Relaxed structures from a DFT study of interstitial B in MgAl2O4 (Fd-3m)

They can include metastable forms and reference structures, such as a clean host or a free molecule. Learned potentials proposed many of the starting structures, and made any amorphous part.

A periodic cell (Al24BMg12O48, charge +1), relaxed in r2SCAN:
85
Lattice="-8.0847 -4.0424 4.0424 -4.0424 4.0424 8.0847 -4.0424 8.0847 -4.0424" pbc="T T T"
Al -2.072 4.047 -1.976
Al -4.037 6.072 -2.01
Al -6.013 8.101 -2.023
O -5.939 6.192 -1.921
O -10.029 3.949 -0.127
O -4.174 6.188 -0.094
O -5.943 7.997 -0.104
Al -1.997 2.038 0.003
Al -8.114 4.058 -0.02
Al -6.107 6.089 -0.047
O -6.2 4.175 0.089
O -8.025 5.984 0.061
O -3.92 1.944 0.154
Mg -11.108 5.073 1.022
Mg -7.098 9.109 0.99
O -6.24 5.968 1.85
O -3.842 0.159 1.93
O -10.236 1.917 1.922
O -2.047 1.953 1.927
O -8.002 4.177 1.892
B -6.122 0.967 1.963
Al -3.859 2.089 2.035
Al -6.106 4.139 1.984
Al -8.138 6.087 1.982
O -6.031 2.236 2.074
O -12.22 3.94 2.135
O -4.188 3.96 2.121
O -10.012 6.196 2.147
O -8.193 7.996 2.144
Al -10.111 8.102 2.075
O -8.307 -0.119 2.163
Mg -5.171 7.031 2.918
Mg -5.123 -0.937 2.966
Mg -9.082 3.022 3.015
O -8.178 -1.891 3.942
O -4.189 2.163 3.901
O -5.965 3.962 3.905
O -8.183 6.187 3.916
O -10.009 -0.103 3.97
Al -12.124 4.047 4.046
Al -4.06 4.1 4.029
Al -10.098 6.072 4.05
O -9.998 7.982 3.954
Al -8.085 8.088 4.048
Al -8.091 0.025 4.066
O -6.158 0.164 4.244
O -7.94 1.944 4.174
Al -6.058 2.088 4.227
O -10.217 4.147 4.15
O -12.016 5.946 4.164
O -6.104 8.208 4.157
O -7.967 9.987 4.157
Mg -11.122 1.034 5.049
Mg -7.081 5.077 5.053
Mg -11.109 9.115 5.067
O -3.97 4.176 5.918
O -10.211 5.959 5.937
O -7.969 0.146 5.978
O -6.163 1.953 6.041
Al -10.064 4.046 6.016
O -12.016 4.167 6.031
Al -12.14 6.099 6.042
O -7.982 8.189 5.956
Al -8.085 2.041 6.094
O -14.069 6.197 6.148
O -12.258 7.99 6.148
O -9.978 2.124 6.153
O -8.161 3.942 6.166
O -5.977 6.17 6.197
Mg -9.053 -0.97 7.109
Mg -5.022 3.071 7.121
Mg -9.116 7.064 7.091
O -9.967 3.923 7.865
O -12.27 6.196 7.946
O -8.188 2.15 7.996
Al -10.078 2.025 8.067
Al -8.066 4.068 8.087
Al -14.172 6.1 8.079
O -10.256 0.135 8.16
O -12.039 2.036 8.178
O -6.149 4.189 8.205
Mg -11.716 4.442 8.498
O -10.245 1.901 9.969
Al -10.126 0.018 10.09
Al -12.147 2.026 10.135

A periodic cell (Al24BMg12O48, charge -3), relaxed in r2SCAN:
85
Lattice="-8.0847 -4.0424 4.0424 -4.0424 4.0424 8.0847 -4.0424 8.0847 -4.0424" pbc="T T T"
Al -5.881 8.02 -2.191
Al -3.929 6.044 -2.044
O -5.852 6.185 -2.031
O -5.875 8.086 -0.321
O -9.985 3.91 -0.172
O -6.359 4.425 -0.162
O -4.151 6.178 -0.155
Al -1.967 2.03 -0.074
Al -8.158 4.181 -0.093
Al -6.125 6.224 -0.109
O -8.121 6.104 -0.02
B -4.451 2.543 0.728
Mg -6.855 1.175 1.009
Mg -3.291 4.757 1.027
Mg -11.031 5.057 0.97
Mg -6.959 8.843 1.106
Al -5.886 3.683 1.508
O -6.371 6.586 1.644
O -1.927 1.797 1.841
O -8.001 4.344 1.752
O -3.778 -0.037 1.852
O -10.103 1.912 1.872
Al -8.09 6.151 1.94
O -12.092 3.886 2.056
O -10.003 6.188 2.149
Al -10.168 8.06 2.093
O -8.069 -0.049 2.153
O -8.326 8.059 2.185
Al -3.732 1.748 2.314
O -6.654 2.404 2.514
O -4.739 4.688 2.472
Mg -8.78 3.001 2.948
Mg -5.009 6.819 2.936
Mg -5.147 -0.881 2.952
O -8.122 -1.892 3.936
O -9.947 -0.125 3.901
O -8.137 6.168 3.924
O -4.141 2.074 4.009
Al -12.038 3.997 3.987
Al -10.047 6.008 4.042
O -9.989 7.912 4.03
Al -8.039 8.08 4.033
Al -8.094 0.017 4.074
O -10.135 4.1 4.101
O -11.962 5.898 4.136
O -6.097 8.167 4.098
O -7.907 9.993 4.109
O -6.203 0.157 4.2
Al -6.202 2.096 4.224
Al -4.218 4.158 4.155
O -8.123 1.835 4.347
O -5.924 3.829 4.618
Mg -11.106 9.108 5.053
Mg -7.15 5.114 5.273
O -11.994 4.099 5.915
O -10.194 5.897 5.926
O -7.889 8.205 5.904
O -8.011 0.006 6.025
Al -10.118 3.944 6.039
O -3.83 4.188 6.037
O -6.287 1.79 6.125
Al -8.203 1.913 6.132
Al -12.09 6.013 6.05
O -14.002 6.119 6.127
O -5.81 6.232 6.13
O -12.269 7.946 6.068
O -10.118 2.017 6.21
O -8.269 3.789 6.154
Mg -5.027 2.991 6.93
Mg -9.195 7.219 6.967
Mg -9.104 -1.08 7.138
O -7.811 5.793 7.655
O -12.19 6.211 7.929
O -8.246 2.068 7.998
O -9.98 3.89 7.977
Al -8.076 3.995 8.024
Al -14.075 6.029 8.047
Al -10.151 2.005 8.093
O -6.089 4.105 8.099
O -10.306 0.071 8.152
O -11.97 2.01 8.347
O -10.143 1.887 9.993
Al -10.103 -0.04 10.055
Al -14.028 4.056 10.065
Al -12.031 2.078 10.151

A periodic cell (Al24BMg12O48, charge -2, atomic moments summing to 0.6 μB), relaxed in r2SCAN:
85
Lattice="-8.0847 -4.0424 4.0424 -4.0424 4.0424 8.0847 -4.0424 8.0847 -4.0424" pbc="T T T"
Al -3.988 6.17 -1.964
O -5.978 6.19 -1.949
O -10.016 3.95 -0.101
Al -6.055 5.978 -0.092
O -4.176 6.217 -0.135
O -6.026 7.961 -0.138
Al -2.032 2.029 0.013
Al -8.061 4.016 -0.015
O -6.163 4.038 -0.028
O -3.947 1.88 0.092
O -7.969 5.914 0.108
Mg -7.11 1.023 0.988
Mg -11.138 5.043 1.016
Mg -7.09 9.028 1.063
O -5.96 5.839 1.665
O -3.961 0.075 1.898
O -2.151 1.889 1.899
O -7.915 4.115 1.877
Al -2.051 -0.01 2.017
Al -4.055 1.984 2.005
O -10.16 2.051 1.97
Al -6.02 4.01 1.956
Al -10.103 0.069 2.073
O -5.944 2.081 2.118
O -4.119 3.864 2.13
O -12.289 3.98 2.137
Al -8.032 6.002 2.116
O -10.059 6.181 2.09
Al -10.113 8.052 2.066
O -8.182 -0.095 2.166
O -8.201 7.933 2.208
Mg -5.06 -1.041 3.063
Mg -9.057 3.173 3.139
Mg -5.306 6.947 3.134
O -7.003 5.976 3.646
O -4.118 2.047 3.929
O -5.882 3.784 3.948
O -10.136 8.051 3.918
O -8.193 -1.909 3.959
O -9.986 -0.097 3.981
Al -6.05 1.965 4.04
Al -4.042 3.983 4.045
Al -10.195 5.988 4.044
Al -8.092 -0.001 4.066
Al -12.244 4.015 4.12
O -6.174 0.092 4.173
O -7.977 1.904 4.174
O -10.405 4.032 4.223
O -12.111 5.919 4.18
Al -8.154 8.166 4.223
O -7.983 10.051 4.22
O -6.158 8.32 4.262
B -8.255 6.161 4.371
Mg -11.199 1.025 5.024
Mg -11.184 9.089 5.098
Mg -6.872 4.84 5.238
O -8.007 0.097 5.961
O -6.179 1.892 5.966
O -12.191 4.094 6.033
O -3.968 4.131 5.98
O -10.401 5.858 6.034
Al -8.122 1.977 6.09
Al -10.211 3.998 6.087
Al -12.218 6.008 6.109
Al -14.183 8.067 6.09
O -10.052 2.079 6.201
O -8.229 3.834 6.224
O -14.109 6.172 6.21
O -5.91 6.191 6.245
O -12.302 7.952 6.173
O -7.91 8.418 6.159
Mg -8.987 6.943 6.785
Mg -9.128 -1.026 7.077
Mg -5.064 2.987 7.108
O -8.255 2.094 8.01
O -10.046 3.894 7.997
O -12.286 6.185 7.996
Al -10.159 1.997 8.096
Al -8.131 4.012 8.089
O -10.244 0.08 8.22
O -12.05 1.873 8.22
O -6.199 4.137 8.175
Al -14.151 6.102 8.154
O -10.244 1.896 10.018
Al -12.139 2.03 10.127

A periodic cell (Al24BMg12O48, atomic moments summing to 0.6 μB), relaxed in r2SCAN:
85
Lattice="-8.0847 -4.0424 4.0424 -4.0424 4.0424 8.0847 -4.0424 8.0847 -4.0424" pbc="T T T"
Al -4.144 5.994 -2.212
O -6.059 6.217 -1.959
O -10.094 3.925 -0.139
B -4.236 5.809 -0.111
O -5.933 7.97 -0.086
Al -2.042 2.032 -0.019
Al -8.208 4.023 0.02
Al -6.255 6.037 0.003
O -3.949 1.952 0.132
O -6.347 4.099 0.13
O -8.105 5.952 0.103
Mg -7.142 1.065 1.005
Mg -11.173 5.046 1.012
Mg -7.121 9.101 0.987
O -10.287 1.879 1.799
O -2.145 1.965 1.93
O -8.128 4.127 1.929
O -6.331 5.937 1.938
Al -2.045 0.019 2.049
O -3.952 0.16 1.952
Al -4.095 2.049 2.034
Al -6.178 4.052 2.022
Al -8.208 6.04 2.018
O -8.238 -0.093 2.107
O -6.01 2.153 2.14
O -4.21 3.957 2.128
O -10.098 6.217 2.121
O -8.273 7.979 2.065
O -12.239 3.884 2.192
Mg -5.083 7.048 2.943
Mg -5.123 -0.969 3.019
Mg -9.313 2.989 3.09
O -8.219 -1.9 3.916
O -10.022 -0.137 3.893
O -4.205 2.162 3.936
O -6.015 3.958 3.929
O -8.25 6.217 3.888
O -10.054 8.025 3.896
Al -8.106 8.075 3.941
Al -8.128 0.027 4.008
Al -6.134 2.056 4.033
Al -4.109 4.077 4.039
O -8.043 9.992 4.044
O -6.246 0.143 4.138
Al -12.066 4.151 4.087
Al -10.122 6.16 4.077
O -6.206 8.184 4.054
O -8.045 1.947 4.157
O -10.148 4.354 4.198
O -12.032 6.009 4.186
O -11.199 2.308 4.271
Mg -7.145 5.105 5.014
Mg -11.179 9.093 5.055
Mg -10.728 0.752 5.431
O -8.017 8.118 5.804
O -8.084 0.156 5.945
O -6.229 1.935 5.941
O -3.978 4.177 5.926
Al -6.134 0.025 6.038
O -12.015 4.207 5.971
O -10.248 6.051 6.007
Al -6.113 8.08 5.998
Al -8.094 2.094 6.096
Al -10.098 4.129 6.103
Al -12.153 6.106 6.088
O -14.084 6.192 6.125
O -5.984 6.174 6.146
O -8.185 4.002 6.215
O -12.316 8 6.169
O -9.934 2.221 6.311
Mg -5.122 3.078 7.033
Mg -9.09 -1.012 7.127
Mg -9.105 7.173 7.118
O -8.187 2.195 8.027
O -10.004 4.007 8.028
Al -14.2 6.046 8.022
O -12.322 6.178 7.958
O -10.26 0.152 8.146
Al -10.117 2.095 8.134
Al -8.101 4.09 8.119
O -12.051 1.945 8.177
O -6.175 4.194 8.225
O -10.263 1.93 9.994
Al -10.165 0.013 10.085
Al -12.173 2.045 10.084

A periodic cell (Al24BMg12O48, charge +2, atomic moments summing to 0.7 μB), relaxed in r2SCAN:
85
Lattice="-8.0847 -4.0424 4.0424 -4.0424 4.0424 8.0847 -4.0424 8.0847 -4.0424" pbc="T T T"
Al -4.023 6.045 -2.031
Al -6.028 8.035 -2.036
O -5.937 6.159 -1.919
O -10.002 3.912 -0.098
O -4.157 6.164 -0.116
O -5.988 7.944 -0.129
Al -1.976 2.054 0.021
Al -8.086 4.028 0.004
Al -6.048 6.028 0.004
O -3.874 1.958 0.076
O -6.169 4.117 0.103
O -7.933 5.899 0.148
Mg -7.138 1.095 1.007
Mg -11.107 5.037 1.02
Mg -7.054 9.077 1.026
O -4.104 -0.045 1.798
O -2.203 1.832 1.939
O -10.199 1.887 1.901
O -7.973 4.115 1.921
O -6.158 5.914 1.922
Al -4.093 1.991 1.999
Al -6.08 4.017 2.011
Al -8.072 6.028 2.044
O -8.165 -0.146 2.097
O -5.976 2.108 2.147
O -12.23 3.917 2.129
O -4.174 3.879 2.128
O -9.993 6.16 2.125
O -8.196 7.95 2.102
Al -10.117 8.08 2.054
Mg -9.118 3.025 3.039
Mg -5.066 7.069 3.002
Mg -4.965 -0.925 3.359
O -9.975 -0.118 3.918
O -4.182 2.052 3.925
O -5.968 3.896 3.945
O -8.194 6.159 3.924
O -9.977 7.951 3.921
O -8.199 -1.901 3.972
Al -4.127 3.922 4.048
Al -12.134 4.027 4.036
Al -10.109 6.044 4.028
Al -8.074 8.067 4.029
Al -8.096 0.006 4.061
Al -6.117 2.007 4.06
O -12.033 5.937 4.136
O -6.162 8.18 4.127
O -7.964 9.978 4.138
O -6.232 0.137 4.205
O -8.03 1.899 4.186
O -10.234 4.12 4.177
Mg -11.18 0.935 4.982
Mg -7.074 5.054 5.013
Mg -11.035 9.056 5.051
O -3.896 4.174 5.926
O -10.233 5.97 5.926
O -7.958 8.178 5.943
O -8.002 0.115 6.003
O -6.177 1.921 5.964
O -12.027 4.155 5.961
Al -12.141 6.079 6.03
Al -6.055 8.072 6.034
Al -8.073 1.992 6.089
O -8.233 3.904 6.097
Al -10.146 4.079 6.072
O -5.921 6.149 6.147
O -14.051 6.207 6.133
O -12.269 8.014 6.128
Al -14.145 8.086 6.118
O -10.123 2.011 6.287
Mg -9.115 -1.07 7.047
Mg -9.105 7.073 7.043
Mg -5.018 3.018 7.063
B -10.586 1.537 7.598
Al -7.905 4.205 7.878
O -12.254 6.187 7.923
O -7.995 2.247 7.977
O -9.902 4.149 7.965
O -10.297 0.155 8.05
O -11.959 1.823 8.06
Al -14.15 6.054 8.078
O -6.109 4.196 8.17
Al -9.426 2.724 8.904
Al -12.122 2.014 10.162
O -10.179 1.952 10.267

A periodic cell (Al24BMg12O48, charge +2, atomic moments summing to 0.6 μB), relaxed in r2SCAN:
85
Lattice="-8.0847 -4.0424 4.0424 -4.0424 4.0424 8.0847 -4.0424 8.0847 -4.0424" pbc="T T T"
Al -4.047 6.034 -2.004
Al -6.093 8.058 -1.995
O -5.975 6.132 -1.876
O -4.12 6.155 -0.088
O -5.97 7.939 -0.065
Al -2.035 2.031 -0.014
Al -7.94 3.916 0.019
O -9.884 4.253 0.028
Al -5.97 6.052 0.012
O -3.909 1.905 0.119
O -6.13 4.161 0.116
O -8.083 5.912 0.151
B -9.502 5.652 0.412
Mg -7.052 1.003 1.019
Mg -11.477 5.026 1.03
Mg -7.066 9.111 1.042
O -9.889 6.037 1.806
O -3.906 0.121 1.897
O -10.219 1.909 1.891
O -2.087 1.893 1.915
O -7.901 4.138 1.926
O -6.134 5.948 1.902
Al -4.003 2.025 2.032
Al -6.001 4.017 2.048
O -8.196 -0.1 2.109
O -5.921 2.129 2.122
O -4.119 3.926 2.138
Al -7.944 6.044 2.149
O -8.185 7.931 2.143
O -12.288 3.867 2.2
Mg -5.149 -0.876 2.899
Mg -9.098 3.04 3.025
Mg -5.015 7.055 3.046
O -8.243 -1.869 3.889
O -10.009 -0.096 3.914
O -4.129 2.135 3.946
O -5.924 3.943 3.942
O -10.025 7.884 3.859
Al -8.096 0.032 4.02
Al -6.056 2.053 4.037
O -8.231 6.138 3.952
Al -8.106 8.076 4.047
O -6.17 0.186 4.127
Al -12.128 4.025 4.078
Al -4.011 4.034 4.053
O -12.008 5.948 4.149
O -6.194 8.142 4.141
O -7.978 1.935 4.155
O -10.213 4.17 4.163
Al -10.109 6.037 4.176
O -7.967 10.006 4.155
Mg -11.11 9.066 5.033
Mg -11.085 1 5.07
Mg -7.06 5.028 5.068
O -7.943 0.08 5.929
O -7.993 8.186 5.934
Al -6.047 0.039 6.003
O -6.159 1.916 5.955
O -12.024 4.165 5.971
O -3.889 4.168 5.991
O -10.228 5.96 6.013
Al -8.071 2.022 6.057
Al -10.092 4.028 6.093
Al -12.141 6.054 6.075
Al -6.066 8.062 6.071
O -9.983 2.133 6.175
O -8.188 3.935 6.179
O -5.965 6.175 6.156
O -12.219 7.961 6.218
O -14.058 6.241 6.265
Mg -9.086 -0.996 7.068
Mg -5.049 3.037 7.056
Mg -9.049 7.06 7.094
O -8.172 2.12 7.963
O -9.979 3.931 7.984
O -12.271 6.155 8.009
Al -10.091 2.019 8.061
Al -8.057 4.034 8.075
Al -14.153 5.936 8.111
O -10.188 0.098 8.197
O -12.006 1.889 8.185
O -6.138 4.146 8.208
O -10.202 1.926 9.928
Al -10.078 0.053 10.071
Al -12.13 2.034 10.081

A periodic cell (Al24BMg12O48, charge +3), relaxed in HSE06:
85
Lattice="-8.0847 -4.0424 4.0424 -4.0424 4.0424 8.0847 -4.0424 8.0847 -4.0424" pbc="T T T"
Al -2.113 4.106 -2.01
Al -4.061 6.09 -2.016
Al -6.032 8.108 -2.021
O -5.945 6.208 -1.916
O -10.041 3.962 -0.143
O -4.163 6.191 -0.089
O -5.944 7.99 -0.103
Al -2.005 2.043 -0.025
Al -8.118 4.074 -0.027
Al -6.094 6.072 -0.033
O -3.899 1.952 0.097
O -6.215 4.159 0.095
O -8.01 5.98 0.08
Mg -11.116 5.069 1.008
Mg -7.067 9.102 0.997
O -3.907 0.171 1.912
O -10.25 1.93 1.908
O -2.073 1.962 1.884
O -8.026 4.174 1.89
O -6.246 5.925 1.858
Al -3.934 2.032 1.988
Al -6.141 4.07 1.976
Al -8.13 6.08 1.988
O -7.949 0.241 2.096
O -6.185 2.022 2.117
O -4.229 3.894 2.082
O -12.224 3.951 2.134
O -10.025 6.202 2.142
O -8.194 8.001 2.135
Al -10.081 8.09 2.055
B -7.318 1.391 2.524
Mg -5.203 6.999 2.92
Mg -5.064 -0.972 2.998
Mg -9.233 3.157 2.966
O -7.872 1.881 3.742
O -8.152 -1.868 3.874
O -9.925 -0.065 3.902
O -4.141 2.144 3.877
O -5.947 3.939 3.903
O -8.188 6.198 3.919
O -10.007 7.997 3.93
Al -4.038 4.075 3.983
Al -8.102 8.095 4.042
Al -12.145 4.052 4.051
Al -10.113 6.091 4.061
O -7.971 9.979 4.147
Al -8.085 -0.074 4.181
O -6.171 0.159 4.187
Al -5.924 2.091 4.191
O -10.251 4.173 4.185
O -12.03 5.949 4.172
O -6.05 8.228 4.181
Mg -11.118 1.015 5.047
Mg -7.047 5.104 5.05
Mg -11.088 9.102 5.096
O -3.967 4.139 5.889
O -10.218 5.965 5.947
O -7.99 8.196 5.95
O -7.98 0.192 5.968
O -6.209 1.957 5.971
Al -10.044 4.057 6.031
Al -12.143 6.126 6.035
O -9.927 2.126 6.141
O -8.139 3.92 6.146
O -12.005 4.172 6.105
O -14.062 6.204 6.141
O -5.858 6.28 6.137
O -12.268 8.005 6.142
Al -8.061 2.052 6.256
Mg -9.08 -0.988 7.112
Mg -5.034 3.047 7.11
Mg -9.136 7.076 7.091
O -9.927 3.928 7.93
O -12.282 6.24 7.947
O -10.254 0.16 8.148
Al -10.074 2.041 8.087
O -8.172 2.159 8.052
Al -8.069 4.093 8.105
Al -14.179 6.119 8.057
O -12.017 2.058 8.184
O -6.15 4.203 8.181
Mg -11.702 4.468 8.25
O -10.25 1.928 9.981
Al -10.109 0.007 10.082
Al -12.105 1.914 10.092

A periodic cell (Al24BMg12O48, charge +2, net moment 1 μB), relaxed in HSE06:
85
Lattice="-8.0847 -4.0424 4.0424 -4.0424 4.0424 8.0847 -4.0424 8.0847 -4.0424" pbc="T T T"
Al -4.166 6.061 -2.03
O -6.012 6.166 -1.914
O -4.162 6.156 -0.152
O -10.021 3.886 -0.111
O -5.955 7.968 -0.135
Al -2.024 2.021 -0.008
Al -6.088 6.063 0.005
O -3.937 1.912 0.085
Al -8.116 4.079 0.062
O -6.213 4.13 0.129
O -7.992 5.961 0.105
Mg -6.725 0.998 0.987
Mg -11.144 5.074 0.98
Mg -7.086 9.062 0.988
B -8.704 1.605 1.605
O -3.946 0.125 1.884
O -10.115 1.874 1.873
O -2.115 1.911 1.878
O -7.975 4.23 1.934
O -6.168 5.978 1.902
Al -2.042 0.001 2.01
O -8.312 0.22 1.988
Al -4.009 2.044 2.021
Al -6.046 4.075 2.035
Al -8.092 6.092 2.021
O -12.241 3.903 2.099
O -4.122 3.952 2.134
O -10.014 6.175 2.115
O -8.224 7.978 2.129
O -5.888 2.181 2.153
Mg -5.047 -1.001 3.028
Mg -5.059 7.072 3.056
Mg -8.994 3.168 3.163
O -8.176 -1.836 3.83
O -10.012 -0.116 3.872
O -4.125 2.134 3.931
O -5.937 3.938 3.939
O -8.23 6.169 3.945
O -10.035 7.955 3.933
Al -12.142 4.018 4.017
Al -4.026 4.021 4.027
Al -10.132 6.059 4.024
Al -8.158 8.063 4.024
Al -8.108 0.055 4.063
O -6.208 0.124 4.1
Al -6.047 2.027 4.051
O -12.036 5.938 4.114
O -6.261 8.179 4.146
O -7.972 1.927 4.211
O -10.25 4.162 4.165
O -8.029 9.99 4.171
Mg -11.115 1.016 5.029
Mg -7.081 5.039 5.034
Mg -11.158 9.045 5.079
O -7.989 0.092 5.939
O -6.17 1.883 5.949
Al -12.145 6.015 5.95
Al -6.091 -0.01 6.043
O -12.039 4.146 5.956
O -3.915 4.094 5.96
O -10.269 5.933 5.989
Al -6.215 7.961 6.044
O -8.028 8.211 5.955
Al -8.078 2.01 6.08
Al -10.111 4.013 6.052
O -5.924 6.16 6.135
Al -14.138 8.07 6.064
O -9.994 2.108 6.165
O -8.187 3.923 6.157
O -14.02 6.129 6.17
O -12.232 7.872 6.26
Mg -9.109 -1.01 7.055
Mg -5.096 3.012 7.061
Mg -9.135 7.075 7.077
O -9.951 3.874 7.928
O -8.177 2.104 7.974
Al -14.306 6.045 7.97
Al -10.088 1.993 8.066
Al -8.051 4.021 8.056
O -10.19 0.1 8.22
O -12.008 1.904 8.221
O -6.161 4.169 8.178
O -12.358 6.036 8.301
O -10.226 1.911 9.997
Al -12.124 1.886 10.081

A periodic cell (Al24BMg12O48, charge +1), relaxed in HSE06:
85
Lattice="-8.0847 -4.0424 4.0424 -4.0424 4.0424 8.0847 -4.0424 8.0847 -4.0424" pbc="T T T"
Al -4.051 6.039 -1.995
Al -6.061 8.065 -1.978
O -5.948 6.142 -1.899
O -9.969 3.965 -0.063
O -4.119 6.164 -0.086
O -5.929 7.967 -0.074
Al -2.029 2.063 -0.025
Al -8.031 4.053 0.031
Al -6.002 6.049 -0.001
O -3.889 1.895 0.128
O -6.109 4.148 0.135
O -7.87 5.956 0.104
Mg -11.67 4.623 0.557
Mg -7.034 1.035 1.022
Mg -7.042 9.101 1.032
B -9.9 5.81 1.794
O -3.888 0.099 1.923
O -10.23 1.913 1.905
O -2.085 1.906 1.918
O -7.855 4.119 1.931
O -6.073 5.958 1.938
Al -3.978 2.013 2.049
Al -5.979 4.024 2.026
O -11.079 6.056 1.978
Al -7.885 6.055 2.027
O -8.201 -0.071 2.093
O -5.881 2.12 2.134
O -8.242 7.976 2.123
O -12.269 3.856 2.183
O -4.092 3.916 2.151
Mg -9.101 3.068 3
Mg -5.017 -1.019 3.062
Mg -4.999 7.088 3.078
O -8.245 -1.845 3.838
O -10.014 -0.081 3.905
O -5.899 3.943 3.94
O -8.23 6.184 3.924
O -10.045 7.922 3.858
Al -8.101 0.042 4.012
Al -6.053 2.05 4.002
O -4.126 2.132 3.964
Al -8.084 8.099 4.024
O -7.965 1.952 4.11
Al -12.114 4.044 4.079
Al -3.987 4.036 4.056
O -6.195 8.211 4.125
O -7.994 10.045 4.142
O -6.172 0.118 4.167
O -10.196 4.203 4.176
O -12.011 5.965 4.277
Al -10.111 6.077 4.256
Mg -7.066 5.052 5.027
Mg -11.083 1.019 5.083
Mg -11.121 9.088 5.066
O -8.006 0.226 5.929
O -6.197 1.97 5.907
O -7.998 8.198 5.915
Al -6.103 0.17 6.04
Al -8.115 2.079 6.032
O -11.983 4.156 5.998
O -3.895 4.178 6.021
Al -6.066 8.096 6.042
Al -10.096 4.047 6.124
O -10.196 5.966 6.059
Al -12.142 6.061 6.133
O -5.974 6.203 6.126
Al -14.103 8.103 6.072
O -9.989 2.166 6.192
O -8.179 3.963 6.186
O -14.038 6.192 6.216
O -12.213 7.976 6.217
Mg -5.091 3.008 6.997
Mg -8.997 -1.032 7.056
Mg -9.031 7.086 7.122
O -8.149 2.152 7.967
O -9.96 3.933 8.009
O -12.236 6.185 8.012
Al -10.06 2.021 8.107
Al -8.051 4.044 8.103
Al -14.138 6.073 8.102
O -10.164 0.102 8.213
O -11.974 1.899 8.206
O -6.062 4.173 8.207
O -10.184 1.924 10.005
Al -12.123 2.069 10.07

A periodic cell (Al24BMg12O48, net moment 1 μB), relaxed in HSE06:
85
Lattice="-8.0847 -4.0424 4.0424 -4.0424 4.0424 8.0847 -4.0424 8.0847 -4.0424" pbc="T T T"
Al -4.044 6.052 -2.052
O -5.937 6.144 -1.93
Al -2.011 1.978 -0.066
O -9.958 3.945 -0.075
O -4.131 6.14 -0.131
O -5.892 7.931 -0.135
O -3.942 1.882 0.007
Al -8.06 4.046 0.015
Al -6.037 6.043 -0.016
O -6.136 4.148 0.133
O -7.943 5.946 0.131
Mg -7.079 0.979 0.985
Mg -11.14 5.059 0.977
Mg -6.768 8.789 1.364
O -3.896 -0.03 1.693
Al -4.085 1.932 1.839
O -2.128 1.856 1.823
Al -2.017 -0.038 1.943
O -10.225 1.89 1.886
O -7.956 4.155 1.938
O -6.153 5.963 1.933
Al -6.05 4.035 2.035
Al -8.105 6.038 2.037
O -8.217 -0.095 2.12
O -6.025 2.139 2.118
O -12.227 3.908 2.095
O -10.021 6.158 2.124
O -4.144 3.859 2.204
O -8.239 7.915 2.187
Mg -9.15 3.045 2.994
Mg -4.95 -0.894 3.075
Mg -5.001 7.038 3.071
B -4.026 1.428 3.811
O -8.205 -1.882 3.927
O -10.042 -0.139 3.902
O -8.222 6.143 3.948
O -10.03 7.959 3.933
Al -8.154 -0.02 4.044
Al -6.274 2.025 4.027
O -5.93 3.877 3.966
Al -12.119 4.026 4.007
Al -10.135 6.056 4.031
Al -8.117 8.067 4.05
O -6.251 0.128 4.144
O -8.095 1.895 4.135
O -10.246 4.144 4.14
Al -4.017 4.09 4.14
O -12.036 5.947 4.145
O -6.177 8.192 4.098
O -7.97 9.981 4.123
O -4.038 2.285 4.806
Mg -11.138 9.116 5.029
Mg -11.147 0.956 5.059
Mg -7.083 5.038 5.053
O -8.046 0.072 5.938
O -6.297 1.883 5.94
O -12.061 4.153 5.942
O -10.233 5.937 5.938
O -7.978 8.182 5.923
Al -10.139 4.023 6.043
Al -6.077 8.071 6.037
Al -6.115 -0.014 6.062
Al -8.167 1.97 6.051
O -8.233 3.895 6.112
O -3.875 4.295 6.06
Al -12.107 6.086 6.069
O -5.947 6.181 6.127
Al -14.112 8.136 6.105
O -10.056 2.111 6.166
O -13.965 6.211 6.228
O -12.201 7.995 6.195
Mg -4.995 2.967 6.929
Mg -9.119 7.078 7.026
Mg -9.161 -1.057 7.07
O -8.221 2.086 7.91
O -10.006 3.925 7.928
Al -8.056 3.979 7.973
O -12.207 6.186 7.992
Al -10.09 2.029 8.102
O -6.134 4.118 8.072
Al -14.129 6.079 8.096
O -10.211 0.116 8.231
O -11.99 1.916 8.224
O -10.152 1.977 10.013
Al -12.081 2.073 10.135
